Computed properties of PtMnSi (F-43m)

This crystal was derived from AuMnSn (F-43m) by replacing Sn by Si, then replacing Au by Pt.

Structure relaxed by PBE in the program VASP. Relaxed separately: the machine-learned potential SevenNet-l3i5, r2SCAN (VASP) and PBEsol (Quantum ESPRESSO).

Computing times, on virtual CPUs of a shared server
Method | k-points | One run
PBE (VASP) | 11×11×11 | not given
PBEsol (Quantum ESPRESSO) | 11×11×11 | 1.9 min on 1 CPU
r2SCAN (VASP) | 11×11×11 | not given
SevenNet-l3i5 | n/a | under 1 s on 1 CPU
One run is the wall time to compute the 3-atom cell from scratch, at fixed geometry with those k-points, plus any analysis of its bands, orbitals and charges, which differs between methods.

The density of states is a broadened average over interpolated bands, and can be 20% or more from the value at the Fermi level itself. The formation energy's elemental references include antiferromagnetic fcc Mn. Bulk PtMnSi was computed with parallel spins. At its relaxed geometry under PBE, the lower of two antiparallel starts ends about 140 meV per magnetic atom higher, and no other order was tried.

Property | Method and value
Formation energy (eV/atom) | PBE gives −0.388, SevenNet-l3i5 gives −0.330
Spin moment per atom (μB) | PBE gives 1.02, r2SCAN gives 1.16, PBEsol gives 1.01
Volume per atom (Å³) | PBE gives 16.33, SevenNet-l3i5 gives 16.98, r2SCAN gives 16.49, PBEsol gives 15.74
Bulk modulus (GPa) | PBE gives 139
Density of states at E_F (states/eV per atom) | PBE gives 0.43, r2SCAN gives 0.47, PBEsol gives 0.36
Shear modulus (GPa) | PBE gives 29

It has no band gap in PBE, and the states at the Fermi level are mainly Mn d and Pt d. In GPAW, PBE gives a formation energy of −0.343 eV/atom.

A sample of this composition has been made, with a cell that fits Pnma (Ackerbauer, 2009).

At 0 K, PBE finds no imaginary vibration at the zone centre, though SevenNet-l3i5 finds almost no stiffness against one strain.

The crystal is cubic (F-43m). Its primitive cell in JSON:
{"lattice_angstrom": [[0.0, 2.9039, 2.9039], [2.9039, 0.0, 2.9039], [2.9039, 2.9039, 0.0]], "species": ["Mn", "Si", "Pt"], "fractional": [[0.5, 0.5, 0.5], [0.0, 0.0, 0.0], [0.25, 0.25, 0.25]]}